Relaxed structures: CuSbS2

In CuSbS2, every Cu atom was replaced by Li, Ag or Au. Each began in the structure of CuSbS2, and the atoms and the lattice relaxed within its symmetry.

CuSbS2 (Pnma), relaxed in r2SCAN+D3(BJ) (our DFT code):
{"group": "Pnma", "cell": {"a": 6.034, "b": 3.766, "c": 14.374}, "sites": [["Cu", "4c", 0.2456, 0.25, 0.8264], ["S", "4c", 0.1215, 0.25, 0.6775], ["S", "4c", 0.1217, 0.75, 0.9015], ["Sb", "4c", 0.2258, 0.75, 0.5634]]}

CuSbS2 (Pnma), relaxed in rVV10 (our DFT code):
{"group": "Pnma", "cell": {"a": 6.177, "b": 3.858, "c": 14.652}, "sites": [["Cu", "4c", 0.2495, 0.25, 0.8264], ["S", "4c", 0.1231, 0.25, 0.6779], ["S", "4c", 0.1267, 0.75, 0.9007], ["Sb", "4c", 0.2319, 0.75, 0.5647]]}

CuSbS2 (Pnma), relaxed in LDA (VASP):
{"group": "Pnma", "cell": {"a": 5.969, "b": 3.738, "c": 14.027}, "sites": [["Cu", "4c", 0.2449, 0.25, 0.828], ["S", "4c", 0.1195, 0.25, 0.6779], ["S", "4c", 0.1243, 0.75, 0.9034], ["Sb", "4c", 0.2198, 0.75, 0.5584]]}

CuSbS2 (Pnma), relaxed in HSE06+D3(BJ) (our DFT code):
{"group": "Pnma", "cell": {"a": 5.931, "b": 3.74, "c": 14.207}, "sites": [["Cu", "4c", 0.2459, 0.25, 0.8275], ["S", "4c", 0.1222, 0.75, 0.9068], ["S", "4c", 0.1304, 0.25, 0.6751], ["Sb", "4c", 0.2211, 0.75, 0.5601]]}

CuSbS2 (Pnma), relaxed in optB88-vdW (SIESTA):
{"group": "Pnma", "cell": {"a": 6.186, "b": 3.857, "c": 14.482}, "sites": [["Cu", "4c", 0.2498, 0.25, 0.8272], ["S", "4c", 0.1222, 0.25, 0.6773], ["S", "4c", 0.1272, 0.75, 0.9027], ["Sb", "4c", 0.2273, 0.75, 0.5597]]}

LiSbS2 (Pnma), relaxed in r2SCAN+D3(BJ) (our DFT code):
{"group": "Pnma", "cell": {"a": 5.951, "b": 3.859, "c": 15.137}, "sites": [["Li", "4c", 0.2349, 0.25, 0.8242], ["S", "4c", 0.1332, 0.75, 0.9127], ["S", "4c", 0.1485, 0.25, 0.6677], ["Sb", "4c", 0.2328, 0.75, 0.5603]]}

LiSbS2 (Pnma), relaxed in rVV10 (our DFT code):
{"group": "Pnma", "cell": {"a": 6.06, "b": 3.937, "c": 15.292}, "sites": [["Li", "4c", 0.2392, 0.25, 0.8246], ["S", "4c", 0.1391, 0.75, 0.9105], ["S", "4c", 0.147, 0.25, 0.6696], ["Sb", "4c", 0.2385, 0.75, 0.5629]]}

LiSbS2 (Pnma), relaxed in BEEF-vdW (VASP):
{"group": "Pnma", "cell": {"a": 6.121, "b": 3.926, "c": 15.356}, "sites": [["Li", "4c", 0.2429, 0.25, 0.8251], ["S", "4c", 0.1361, 0.75, 0.9093], ["S", "4c", 0.1491, 0.25, 0.6695], ["Sb", "4c", 0.2433, 0.75, 0.5644]]}

LiSbS2 (Pnma), relaxed in r2SCAN+D3(BJ)-ATM (our DFT code):
{"group": "Pnma", "cell": {"a": 5.967, "b": 3.864, "c": 15.171}, "sites": [["Li", "4c", 0.2356, 0.25, 0.8244], ["S", "4c", 0.1332, 0.75, 0.9127], ["S", "4c", 0.149, 0.25, 0.6677], ["Sb", "4c", 0.2338, 0.75, 0.5607]]}

LiSbS2 (Pnma), relaxed in HSE06+D3(BJ) (our DFT code):
{"group": "Pnma", "cell": {"a": 5.787, "b": 3.804, "c": 14.891}, "sites": [["Li", "4c", 0.2257, 0.25, 0.824], ["S", "4c", 0.1324, 0.75, 0.9137], ["S", "4c", 0.1441, 0.25, 0.6677], ["Sb", "4c", 0.2228, 0.75, 0.5584]]}

AgSbS2 (Pnma), relaxed in r2SCAN+D3(BJ) (our DFT code):
{"group": "Pnma", "cell": {"a": 6.195, "b": 3.854, "c": 15.533}, "sites": [["Ag", "4c", 0.2358, 0.75, 0.3215], ["S", "4c", 0.1312, 0.75, 0.9186], ["S", "4c", 0.1739, 0.25, 0.6648], ["Sb", "4c", 0.2419, 0.75, 0.5573]]}

AgSbS2 (Pnma), relaxed in rVV10 (our DFT code):
{"group": "Pnma", "cell": {"a": 6.333, "b": 3.95, "c": 15.825}, "sites": [["Ag", "4c", 0.2277, 0.75, 0.3234], ["S", "4c", 0.1392, 0.75, 0.9185], ["S", "4c", 0.1791, 0.25, 0.6671], ["Sb", "4c", 0.2498, 0.25, 0.0608]]}

AgSbS2 (Pnma), relaxed in BEEF-vdW (VASP):
{"group": "Pnma", "cell": {"a": 6.386, "b": 3.954, "c": 16.018}, "sites": [["Ag", "4c", 0.2193, 0.75, 0.3241], ["S", "4c", 0.1413, 0.75, 0.9198], ["S", "4c", 0.1888, 0.25, 0.6667], ["Sb", "4c", 0.2412, 0.25, 0.0626]]}

AgSbS2 (Pnma), relaxed in r2SCAN+D3(BJ)-ATM (our DFT code):
{"group": "Pnma", "cell": {"a": 6.217, "b": 3.862, "c": 15.558}, "sites": [["Ag", "4c", 0.2341, 0.75, 0.3219], ["S", "4c", 0.1316, 0.75, 0.9185], ["S", "4c", 0.1747, 0.25, 0.6651], ["Sb", "4c", 0.2437, 0.75, 0.558]]}

AgSbS2 (Pnma), relaxed in HSE06+D3(BJ) (our DFT code):
{"group": "Pnma", "cell": {"a": 6.048, "b": 3.804, "c": 15.407}, "sites": [["Ag", "4c", 0.2478, 0.75, 0.319], ["S", "4c", 0.1278, 0.75, 0.9203], ["S", "4c", 0.1697, 0.25, 0.6615], ["Sb", "4c", 0.232, 0.75, 0.5535]]}

AuSbS2 (Pnma), unstable to distortion according to a learned potential, relaxed in r2SCAN+D3(BJ) (our DFT code):
{"group": "Pnma", "cell": {"a": 6.31, "b": 3.826, "c": 15.338}, "sites": [["Au", "4c", 0.1788, 0.75, 0.3385], ["S", "4c", 0.1408, 0.75, 0.919], ["S", "4c", 0.1982, 0.25, 0.6781], ["Sb", "4c", 0.2471, 0.25, 0.0659]]}

AuSbS2 (Pnma), unstable to distortion according to a learned potential, relaxed in rVV10 (our DFT code):
{"group": "Pnma", "cell": {"a": 6.462, "b": 3.941, "c": 15.651}, "sites": [["Au", "4c", 0.1567, 0.75, 0.3463], ["S", "4c", 0.1543, 0.75, 0.9205], ["S", "4c", 0.2126, 0.25, 0.6816], ["Sb", "4c", 0.2337, 0.25, 0.0707]]}

AuSbS2 (Pnma), unstable to distortion according to a learned potential, relaxed in LDA (VASP):
{"group": "Pnma", "cell": {"a": 6.174, "b": 3.821, "c": 14.968}, "sites": [["Au", "4c", 0.1892, 0.75, 0.3394], ["S", "4c", 0.1455, 0.75, 0.9218], ["S", "4c", 0.1951, 0.25, 0.68], ["Sb", "4c", 0.243, 0.75, 0.5638]]}

AuSbS2 (Pnma), unstable to distortion according to a learned potential, relaxed in BEEF-vdW (VASP):
{"group": "Pnma", "cell": {"a": 6.523, "b": 3.925, "c": 16.352}, "sites": [["Au", "4c", 0.1365, 0.75, 0.3592], ["S", "4c", 0.1569, 0.75, 0.9204], ["S", "4c", 0.2182, 0.25, 0.6778], ["Sb", "4c", 0.2226, 0.25, 0.0736]]}

AuSbS2 (Pnma), unstable to distortion according to a learned potential, relaxed in r2SCAN+D3(BJ)-ATM (our DFT code):
{"group": "Pnma", "cell": {"a": 6.331, "b": 3.835, "c": 15.38}, "sites": [["Au", "4c", 0.176, 0.75, 0.3398], ["S", "4c", 0.1415, 0.75, 0.9187], ["S", "4c", 0.1989, 0.25, 0.6785], ["Sb", "4c", 0.245, 0.25, 0.0669]]}

AuSbS2 (Pnma), unstable to distortion according to a learned potential, relaxed in HSE06+D3(BJ) (our DFT code):
{"group": "Pnma", "cell": {"a": 6.16, "b": 3.776, "c": 15.128}, "sites": [["Au", "4c", 0.1992, 0.75, 0.3333], ["S", "4c", 0.1352, 0.75, 0.9215], ["S", "4c", 0.1919, 0.25, 0.6745], ["Sb", "4c", 0.2407, 0.75, 0.5618]]}

AuSbS2 (Pnma), unstable to distortion according to a learned potential, relaxed in optB88-vdW (SIESTA):
{"group": "Pnma", "cell": {"a": 6.386, "b": 3.906, "c": 15.673}, "sites": [["Au", "4c", 0.149, 0.75, 0.3484], ["S", "4c", 0.1618, 0.75, 0.9267], ["S", "4c", 0.2264, 0.25, 0.685], ["Sb", "4c", 0.2397, 0.25, 0.0703]]}
